Magnetic moments of Fe2V2O7 (Fdd2)

The starting structure is that of Cu2V2O7 (Fdd2), with Cu replaced by Fe.

Method
VASP relaxed the atoms and the lattice in PBE+U, with PBE PAW potentials (O, V_pv, Fe_pv), a 520 eV cutoff, Gaussian smearing of 0.05 eV, U = 3.25 eV on V d, U = 5.3 eV on Fe d and 4×4×4 k-points along the computed cell's own vectors. r2SCAN was run once at that geometry, with no U, from the same starting spins. The spins are collinear and spin–orbit coupling is left out, so no moment has an orbital part. An atom's moment is the part within a sphere round it, so the atoms' moments needn't add up to the cell's. In a test, such moments on V to Ni lay typically 0.2 to 0.4 μB from measured ordered moments. In a test, a search of spin orders like the one below ended with antiparallel spins for three in four known antiferromagnets, and with parallel ones for seven in eight ferromagnets.

Computing times, on virtual CPUs of a shared Intel Xeon server
Method | k-points | Work | Runs | Total CPU time
PBE+U (VASP) | 4×4×4 | 1 cell of 22 atoms, relaxed | 6 | 12 h
r2SCAN (VASP) | 4×4×4 | 1 cell of 22 atoms, fixed geometry | 1 | 87 min
A total includes any relaxation, mostly from another method's geometry, and further runs for band edges, spin states, other properties or references, whose cells and meshes can differ.

The PBE+U formation energy is against the pure elements, each relaxed by the same method but with no U on V or Fe. It includes the fitted corrections of Wang et al. (2021) that the Materials Project uses: −0.687 eV for each O, −1.700 eV for each V and −2.256 eV for each Fe. In a test on known compounds, such values lay typically 0.05 eV per atom from measured enthalpies, and over 0.18 in one case of ten. It doesn't show whether the crystal is stable against other compounds.

Structure
The crystal is orthorhombic (Fdd2). Its 22-atom cell in POSCAR format:
Fe2V2O7
1.0
4.4325 0 3.4135
4.4325 0 -3.4135
0 10.1942 -3.4135
O V Fe
14 4 4
Direct
0.0995 0.4005 0.5
0.3495 0.6505 0
0.986 0.69 0.688
0.622 0.702 0.312
0.06 0.764 0.188
0.048 0.128 0.812
0.5112 0.3912 0.7151
0.8937 0.2039 0.2849
0.5114 0.0817 0.9947
0.9236 0.4834 0.0053
0.6683 0.2386 0.4947
0.2666 0.8264 0.5053
0.5461 0.8563 0.7849
0.3588 0.2388 0.2151
0.2176 0.5807 0.6061
0.8132 0.3885 0.3939
0.1693 0.5324 0.1061
0.3615 0.9368 0.8939
0.7419 0.0519 0.6832
0.2648 0.9413 0.3168
0.6981 0.0081 0.1832
0.8087 0.4852 0.8168

Spin moments in μB, in the same order of atoms:
PBE+U: 0.00 0.00 0.01 0.01 0.01 0.01 0.01 0.01 0.00 0.00 0.00 0.00 0.01 0.01 0.15 0.15 0.15 0.15 3.72 3.72 3.72 3.72
r2SCAN: 0.02 0.02 0.08 0.08 0.08 0.08 0.07 0.07 0.05 0.05 0.05 0.05 0.07 0.07 0.00 0.00 0.00 0.00 3.67 3.67 3.67 3.67

Results
Property | Method and value
Net spin moment of the 22-atom cell | PBE+U gives 16.00 μB, r2SCAN gives 16.00 μB
Formation energy | PBE+U gives −2.098 eV/atom
Volume | PBE+U gives 14.02 Å³ per atom

In PBE+U the state given has parallel spins, and a gap at the computed k-points. Its spins started with sizes of 3 μB on V and 5 μB on Fe. The crystal was first relaxed from a start with parallel spins, and two other patterns of signs were then tried at that geometry. The first state is the one given. The nearest other had antiparallel spins that cancel, and lay within 1 meV per atom of Fe of it, above or below. So small a difference leaves the true order open. The relaxation kept the symmetry of the atoms and their starting spins. Any distortions of under 0.02 Å were then averaged out.